Relaxed structures: Lu2AlNbO7

In Lu2AlNbO7, every Al atom was replaced by Sc or Ti. Each began in the structure of Lu2AlNbO7, and the atoms and the lattice relaxed within its symmetry.

Lu2ScNbO7 (Cm), relaxed in PBEsol (VASP):
{"group": "Cm", "cell": {"a": 6.699, "b": 9.292, "c": 5.423, "beta": 100.25}, "sites": [["Lu", "4b", 0.004, 0.3116, 0.9946], ["Nb", "2a", 0.2568, 0, 0.3969], ["O", "2a", 0.0134, 0, 0.4979], ["O", "2a", 0.0532, 0.5, 0.2601], ["O", "2a", 0.4323, 0, 0.7215], ["O", "4b", 0.2288, 0.1699, 0.2086], ["O", "4b", 0.2681, 0.3232, 0.8069], ["Sc", "2a", 0.2427, 0.5, 0.6034]]}

Lu2TiNbO7 (Cm), spin-polarized, unstable to distortion according to a learned potential, relaxed in PBEsol (VASP):
{"group": "Cm", "cell": {"a": 6.53, "b": 9.31, "c": 5.358, "beta": 100.0}, "sites": [["Lu", "4b", 0.4975, 0.1877, 0.0039], ["Nb", "2a", 0.2424, 0.5, 0.6017], ["O", "2a", 0.0024, 0, 0.5012], ["O", "2a", 0.0705, 0.5, 0.264], ["O", "2a", 0.4341, 0, 0.7307], ["O", "4b", 0.2292, 0.1706, 0.207], ["O", "4b", 0.2694, 0.3275, 0.7925], ["Ti", "2a", 0.2583, 0, 0.3956]]}

Lu2ScNbO7 (Cm), held on the lattice of Lu2AlNbO7, relaxed in r2SCAN (VASP):
{"group": "Cm", "cell": {"a": 6.667, "b": 9.17, "c": 5.196, "beta": 100.85}, "sites": [["Lu", "4b", 0.0041, 0.3074, 0.9965], ["Nb", "2a", 0.2576, 0, 0.4032], ["O", "2a", 0.0091, 0, 0.4917], ["O", "2a", 0.0511, 0.5, 0.2562], ["O", "2a", 0.4343, 0, 0.7325], ["O", "4b", 0.2381, 0.1757, 0.2214], ["O", "4b", 0.2605, 0.3159, 0.7906], ["Sc", "2a", 0.2425, 0.5, 0.5995]]}

Lu2ScNbO7 (Cm), held on the lattice of Lu2AlNbO7, relaxed in PBEsol (VASP):
{"group": "Cm", "cell": {"a": 6.625, "b": 9.156, "c": 5.198, "beta": 100.82}, "sites": [["Lu", "4b", 0.0039, 0.3081, 0.9964], ["Nb", "2a", 0.2585, 0, 0.4017], ["O", "2a", 0.0087, 0, 0.4909], ["O", "2a", 0.0509, 0.5, 0.2567], ["O", "2a", 0.4344, 0, 0.7326], ["O", "4b", 0.2372, 0.1761, 0.2202], ["O", "4b", 0.2615, 0.3166, 0.7922], ["Sc", "2a", 0.2422, 0.5, 0.6006]]}
